Crystal record: ZrPt2S3Se3 (Cm)

This crystal was derived from HfPt2S3Se3 (Cm; itself made from PtS2 by substitution) by replacing Hf by Zr.

Method
Structure relaxed by r2SCAN+D3(BJ) in our DFT code. Relaxed separately: the hybrid HSE06+D3(BJ) (our DFT code).

Computing times, on virtual CPUs of a shared Intel Xeon server
Method | k-points | One run
r2SCAN+D3(BJ) (our DFT code) | 8×5×8 | 2.4 min on 4 CPUs
HISS+SOC (our DFT code) | 5×3×5 | 12 min on 8 CPUs
HSE06+D3(BJ) (our DFT code) | 8×5×8 | 3.9 min on 16 CPUs
One run is the wall time to compute the 9-atom cell from scratch, at fixed geometry with those k-points, plus any analysis of its bands, orbitals and charges, which differs between methods.

Spin-orbit coupling is left out of the properties listed below, though the crystal holds Pt. The formation energy's elemental references include the S8 molecule. HSE06+D3(BJ) (our DFT code): In tests on layered crystals, this functional made a layer's own lattice about 1% too small, and put the layers about 3% too close.

Structure
The crystal is monoclinic (Cm). Its primitive cell in JSON:
{"lattice_angstrom": [[0.0, 3.6483, 0.0], [0.1061, 0.0, 5.828], [9.0806, -1.8242, 0.1799]], "species": ["S", "S", "S", "Se", "Se", "Se", "Zr", "Pt", "Pt"], "fractional": [[0.4494, 0.2094, 0.8988], [0.2131, 0.7564, 0.4262], [0.5615, 0.7902, 0.1229], [0.8934, 0.7235, 0.7869], [0.7757, 0.2932, 0.5513], [0.1103, 0.2359, 0.2205], [0.3245, 0.9952, 0.6491], [0.0017, 0.9901, 0.0034], [0.6704, 0.0061, 0.3408]]}

Properties
Property | Method and value
Band gap (eV) | r2SCAN+D3(BJ) gives 0.80, HSE06+D3(BJ) gives 1.14
Formation energy (eV/atom) | r2SCAN+D3(BJ) gives −0.830, HSE06+D3(BJ) gives −0.833
Volume per atom (Å³) | r2SCAN+D3(BJ) gives 21.45, HSE06+D3(BJ) gives 19.98

In r2SCAN+D3(BJ) the gap is indirect; the valence edge is mainly Se p. The hybrid HISS+SOC in our DFT code disagrees on the band gap, giving 1.64 eV. Local-orbital LDA in the program SIESTA disagrees on the band gap, giving 0.49 eV.

Stability
At 0 K, r2SCAN+D3(BJ) finds no imaginary vibration at the zone centre.